Relaxed structures: ZnO

Films of ZnO with (110) faces were cut to different thicknesses. Each has the bulk's composition, and bare surfaces. The in-plane lattice was held at the bulk's, and all atoms relaxed.

The (110) surface of ZnO (F-43m), 6.5 Å film, relaxed in PBEsol (GPAW):
8
Lattice="4.5512 0 0 0 3.2182 0 0 0 17.8391" pbc="T T F"
O 3.494 0 6.484
Zn 4.369 1.609 6.772
Zn 2.316 0 8.035
O 1.2 1.609 8.135
O 3.475 0 9.704
Zn 0.04 1.609 9.804
Zn 2.093 0 11.067
O 1.218 1.609 11.355
